Computed properties of TiNiCu (Cmcm)

TiNiCu was modelled from TiCoCu (Cmcm) by replacing Co by Rh, then replacing Rh by Ni.

The geometry is from PBEsol (VASP, 500 eV cutoff) under symmetry constraints.

Computing times, on virtual CPUs of a shared Intel Xeon server
Method | k-points | One run
PBEsol (VASP) | 11×9×11 | 2.8 min on 2 CPUs
MS-PBEl (VASP) | 11×9×11 | 8.3 min on 4 CPUs
One run is the wall time to compute the 6-atom cell from scratch, at fixed geometry with those k-points, plus any analysis of its bands, orbitals and charges, which differs between methods.

The cell's proportions changed by 34% as it relaxed. The properties listed below are for a state with no moment on Ni. The density of states is a broadened average over interpolated bands, and can be 20% or more from the value at the Fermi level itself.

data_TiNiCu
_symmetry_space_group_name_H-M 'Cmcm'
_symmetry_Int_Tables_number 63
_cell_length_a 2.64
_cell_length_b 13.388
_cell_length_c 4.204
_cell_angle_alpha 90
_cell_angle_beta 90
_cell_angle_gamma 90
loop_
_atom_site_label
_atom_site_fract_x
_atom_site_fract_y
_atom_site_fract_z
Ti1 0 0.1005 0.75
Ni1 0 0.5577 0.25
Cu1 0 0.2216 0.25

Property | PBEsol
Formation energy (eV/atom) | −0.259
Volume per atom (Å³) | 12.38
Density of states at E_F (states/eV per atom) | 0.94

It has no band gap in PBEsol, and the states at the Fermi level are mainly Ti d and Ni d. The machine-learned potential SevenNet-0 has no result, as it relaxes the parent to another structure.